Computed properties of Ba3La (Cmmm)

Ba3La was derived from Ba3Sr (Cmmm) by replacing Sr by La.

Structure relaxed by r2SCAN in our DFT code. Relaxed separately: the hybrid HSE06 (our DFT code).

Computing times, on virtual CPUs of a shared AMD EPYC server
Method | k-points | One run
r2SCAN (our DFT code) | 9×9×3 | 56 s on 1 CPU
r2SCAN+SOC (our DFT code) | 9×9×3 | 75 s on 2 CPUs
MS1 (VASP) | 9×9×3 | not given
HISS (our DFT code) | 7×7×3 | 89 s on 2 CPUs
HSE06 (our DFT code) | 7×7×3 | 78 s on 2 CPUs
One run is the wall time to compute the 4-atom cell from scratch, at fixed geometry with those k-points, plus any analysis of its bands, orbitals and charges, which differs between methods.

A machine-learned potential finds that this structure, once disturbed, distorts and gains at least 9 meV per atom. The plasma energy is the unscreened one, from the bands' slopes on the Fermi surface, which was sampled on a fine grid of its own, and not on the k-mesh. It is not the plasmon's energy, which is shifted by transitions between bands. Among metals that have been measured, Drude fits to optical data mostly come within 10% of such values for simple and noble metals. They are up to about 40% lower for transition metals and their compounds, and lower still for strongly correlated ones. The mean over directions is a root mean square. The product ρλ of resistivity and mean free path follows from the Fermi surface alone, which was sampled on a fine grid of its own, and not on the k-mesh. It assumes one mean free path λ for all electrons, and gives neither ρ nor λ by itself. The smaller it is, the less resistivity a thin film's or wire's surfaces add. As a guide to real films it is rough: among metals that have been measured, fits to resistivity against thickness match it for some, and are larger for most, at times tenfold. The mean over directions is a harmonic one. HSE06 tends to make a metal's bands too wide and its moments too large, so a GGA is often nearer to measurement.

Orthorhombic, Cmmm (No. 65), with a = 4.768 Å, b = 6.800 Å, c = 13.675 Å
La 2d (0, 0, 1/2)
Ba 2a (0, 0, 0), 4l (0, 1/2, 0.2679)

Method | Formation energy (eV/atom) | Volume per atom (Å³) | Drude plasma energy (mean over directions), in eV | Resistivity times mean free path, ρλ (mean over directions), in 10⁻¹⁶ Ω m²
r2SCAN | 0.126 | 55.42 | 2.50 | 28.1
HSE06 | 0.132 | 56.84 | n/a | n/a

It has no band gap in r2SCAN, and the states at the Fermi level are mainly La d and Ba d. It has none in HISS or HSE06 either. LDA in the program VASP disagrees on the volume per atom, giving 46.15 Å³. Local-orbital PBEsol in the program SIESTA disagrees on the volume per atom, giving 46.96 Å³.

At 0 K, r2SCAN finds no imaginary vibration at the zone centre, though the machine-learned potential PET-OMat-S finds a vibration that is very soft or unstable. In r2SCAN it is unstable against its elements.